Tetragonal ZrNbNi2 from first principles

ZrNbNi2 was derived from HfNbMn2 (P4/mmm) by replacing Hf by Zr, then replacing Mn by Ni.

Structure relaxed by r2SCAN in our DFT code. Relaxed separately: PBEsol (our DFT code), the machine-learned potential MACE-MPA-0 and LDA (VASP).

Computing times, on virtual CPUs of a shared AMD EPYC server
Method | k-points | One run
r2SCAN (our DFT code) | 11×11×6 | 40 s on 1 CPU
PBEsol (our DFT code) | 11×11×6 | 22 s on 1 CPU
LDA (VASP) | 11×11×6 | not given
r2SCAN+rVV10 (our DFT code) | 11×11×6 | 19 s on 1 CPU
rMS-RPBEl (VASP) | 11×11×6 | not given
RPA@PBEsol (VASP) | n/a | not given
MACE-MPA-0 | n/a | under 1 s on 1 CPU
One run is the wall time to compute the 4-atom cell from scratch, at fixed geometry with those k-points, plus any analysis of its bands, orbitals and charges, which differs between methods. The RPA's time for a cell covers about twenty starts of its program, on the primitive cell and several k-meshes, which count as one run.

A machine-learned potential finds that this structure, once disturbed, distorts and gains at least 55 meV per atom. The properties listed below are for a state with no moment on Ni. The Fermi velocity is from interpolated bands, which at times puts it 10 to 20% too low. The density of states is a broadened average over interpolated bands, and can be 20% or more from the value at the Fermi level itself.

The crystal is tetragonal (P4/mmm). Its primitive cell in fractional coordinates:
a, b, c = 3.119, 3.119, 6.344 Å; α, β, γ = 90°, 90°, 90°
Ni 0.5 0.5 0.2897
Ni 0.5 0.5 0.7103
Nb 0 0 0.5
Zr 0 0 0

Property | r2SCAN | PBEsol | MACE-MPA-0 | LDA
Formation energy (eV/atom) | −0.169 | −0.206 | −0.204 | −0.202
Volume per atom (Å³) | 15.43 | 15.09 | 15.74 | 14.79
Bulk modulus (GPa) | n/a | 168 | 136 | n/a
Density of states at E_F (states/eV per atom) | 1.07 | 1.15 | n/a | 1.17
Highest phonon at Γ (cm⁻¹) | 219 | 220 | 181 | n/a
Mean Fermi velocity (10⁵ m/s) | 3.2 | 3.2 | n/a | 3.2

It has no band gap in r2SCAN, and the states at the Fermi level are mainly Ni d, Zr d and Nb d. The hybrid HSE06 in our DFT code has no result, as its electronic state failed the program's own checks. The hybrid HISS in our DFT code has no result, as its electronic state failed the program's own checks.

At 0 K, r2SCAN finds no imaginary vibration at the zone centre, though MACE-MPA-0 finds it unstable, with imaginary vibration in a supercell of 16 atoms (down to 108i cm⁻¹). The RPA's numerical error is about 5 meV per atom in a crystal with a clear gap and 15 in one without (40 in a magnetic metal), or at times three times that, so it doesn't resolve smaller differences. Its formation energies count from magnetic elements whose own energies can be 0.1 to 0.2 eV per atom off. In RPA@PBEsol (VASP), at the r2SCAN geometry and so with some strain energy, this crystal's formation energy from the elements is −0.190 eV/atom.